Relaxed structures: Ti4CoSe8

In Ti4CoSe8, every Ti atom was replaced by V, Fe, Zr or Hf. Each began in the structure of Ti4CoSe8, and the atoms and the lattice relaxed within its symmetry.

Ti4CoSe8 (C2/m), spin-polarized, relaxed in r2SCAN:
{"group": "C2/m", "cell": {"a": 11.995, "b": 7.16, "c": 8.595, "beta": 133.92}, "sites": [["Co", "2a", 0, 0, 0], ["Se", "4i", 0.0397, 0, 0.3326], ["Se", "4i", 0.044, 0.5, 0.3317], ["Se", "8j", 0.2061, 0.2507, 0.1684], ["Ti", "4h", 0, 0.2609, 0.5], ["Ti", "4i", 0.2482, 0.5, 0.9932]]}

V4CoSe8 (C2/m), spin-polarized, relaxed in PBEsol:
{"group": "C2/m", "cell": {"a": 11.245, "b": 6.843, "c": 8.049, "beta": 133.67}, "sites": [["Co", "2a", 0, 0, 0], ["Se", "4i", 0.0192, 0, 0.3242], ["Se", "4i", 0.0728, 0.5, 0.3368], ["Se", "8j", 0.2022, 0.2526, 0.1709], ["V", "4h", 0, 0.3035, 0.5], ["V", "4i", 0.2203, 0.5, 0.9495]]}

Fe4CoSe8 (C2/m), spin-polarized, relaxed in PBEsol:
{"group": "C2/m", "cell": {"a": 10.679, "b": 6.825, "c": 7.693, "beta": 132.37}, "sites": [["Co", "2a", 0, 0, 0], ["Fe", "4h", 0, 0.2946, 0.5], ["Fe", "4i", 0.2008, 0.5, 0.9332], ["Se", "4i", 0.0051, 0, 0.3094], ["Se", "4i", 0.0839, 0.5, 0.3565], ["Se", "8j", 0.2066, 0.2527, 0.162]]}

Zr4CoSe8 (C2/m), spin-polarized, relaxed in PBEsol:
{"group": "C2/m", "cell": {"a": 11.945, "b": 7.34, "c": 8.693, "beta": 133.16}, "sites": [["Co", "2a", 0, 0, 0], ["Se", "4i", 0.0505, 0, 0.3302], ["Se", "4i", 0.0543, 0.5, 0.3333], ["Se", "8j", 0.1947, 0.2475, 0.1668], ["Zr", "4h", 0, 0.2558, 0.5], ["Zr", "4i", 0.2458, 0.5, 0.9966]]}

Hf4CoSe8 (C2/m), spin-polarized, relaxed in PBEsol:
{"group": "C2/m", "cell": {"a": 11.939, "b": 7.305, "c": 8.677, "beta": 133.27}, "sites": [["Co", "2a", 0, 0, 0], ["Hf", "4h", 0, 0.2563, 0.5], ["Hf", "4i", 0.2466, 0.5, 0.996], ["Se", "4i", 0.0492, 0, 0.3316], ["Se", "4i", 0.0525, 0.5, 0.3327], ["Se", "8j", 0.1967, 0.2493, 0.1674]]}

V4CoSe8 (C2/m), held on the lattice of Ti4CoSe8, spin-polarized, relaxed in r2SCAN:
{"group": "C2/m", "cell": {"a": 11.994, "b": 7.16, "c": 8.595, "beta": 133.92}, "sites": [["Co", "2a", 0, 0, 0], ["Se", "4i", 0.0162, 0, 0.3205], ["Se", "4i", 0.0505, 0.5, 0.335], ["Se", "8j", 0.2079, 0.2515, 0.1678], ["V", "4h", 0, 0.2826, 0.5], ["V", "4i", 0.2376, 0.5, 0.96]]}

V4CoSe8 (C2/m), held on the lattice of Ti4CoSe8, spin-polarized, relaxed in PBEsol:
{"group": "C2/m", "cell": {"a": 11.569, "b": 6.977, "c": 8.304, "beta": 133.64}, "sites": [["Co", "2a", 0, 0, 0], ["Se", "4i", 0.0178, 0, 0.3233], ["Se", "4i", 0.062, 0.5, 0.3324], ["Se", "8j", 0.2048, 0.2493, 0.1707], ["V", "4h", 0, 0.3013, 0.5], ["V", "4i", 0.2282, 0.5, 0.9581]]}
